Relaxed structures: ZrAl3

The amount of Ta in ZrAl3 was varied, by putting it in place of one Zr atom in cells of 40 and 16 atoms. In each cell the atoms and the lattice relaxed.

ZrAl3 (I4/mmm), relaxed in SCAN (GPAW):
{"group": "I4/mmm", "cell": {"a": 3.994, "c": 17.226}, "sites": [["Al", "4c", 0, 0.5, 0], ["Al", "4d", 0, 0.5, 0.25], ["Al", "4e", 0, 0, 0.3746], ["Zr", "4e", 0, 0, 0.1187]]}

Ta substituting for Zr in ZrAl3 (I4/mmm), 10% Ta, relaxed in PBEsol (VASP):
{"group": "I4", "cell": {"a": 8.891, "c": 17.112}, "sites": [["Al", "2a", 0, 0, 0.1753], ["Al", "2a", 0, 0, 0.4252], ["Al", "4b", 0, 0.5, 0.0496], ["Al", "4b", 0, 0.5, 0.2999], ["Al", "8c", 0.0987, 0.8019, 0.8012], ["Al", "8c", 0.0988, 0.802, 0.0492], ["Al", "8c", 0.0993, 0.2967, 0.9257], ["Al", "8c", 0.0998, 0.2999, 0.6749], ["Al", "8c", 0.1007, 0.8, 0.5496], ["Al", "8c", 0.1008, 0.7994, 0.3], ["Ta", "2a", 0, 0, 0.9193], ["Zr", "2a", 0, 0, 0.6802], ["Zr", "8c", 0.099, 0.3006, 0.4188], ["Zr", "8c", 0.1001, 0.3, 0.1808]]}

Ta substituting for Zr in ZrAl3 (I4/mmm), 25% Ta, relaxed in PBEsol (VASP):
16
Lattice="-3.9576 3.9576 0 -3.9594 -3.9594 0 1.9797 1.9797 8.5092" pbc="T T T"
Al -3.96 -1.997 0.018
Al -5.955 -0.003 0.018
Al -1.962 0.001 0.018
Al -3.956 1.995 0.018
Zr -3.958 -0.001 2.024
Ta 0 0 2.031
Al -1.98 -1.98 2.142
Al -1.979 1.979 2.143
Al -1.965 0.001 4.231
Al -3.957 1.992 4.231
Al -0.001 1.965 4.231
Al -1.992 3.957 4.231
Al -3.958 -0.001 6.396
Al 0 0 6.394
Zr -1.98 -1.98 6.456
Zr -1.979 1.979 6.474

Ta substituting for Zr in ZrAl3 (I4/mmm), 25% Ta, relaxed in SCAN (GPAW):
16
Lattice="-3.9619 3.9619 0 -3.9627 -3.9627 0 1.9813 1.9813 8.5195" pbc="T T T"
Al -3.964 -2 0.024
Al -5.962 -0.002 0.024
Al -1.962 0.002 0.024
Al -3.96 2 0.024
Zr -3.962 0 2.025
Ta 0 0 2.028
Al -1.981 -1.981 2.145
Al -1.981 1.981 2.145
Al -1.965 0.001 4.231
Al -3.961 1.997 4.231
Al -0.001 1.965 4.231
Al -1.997 3.961 4.231
Al -3.962 0 6.407
Al 0 0 6.403
Zr -1.981 -1.981 6.465
Zr -1.981 1.981 6.481
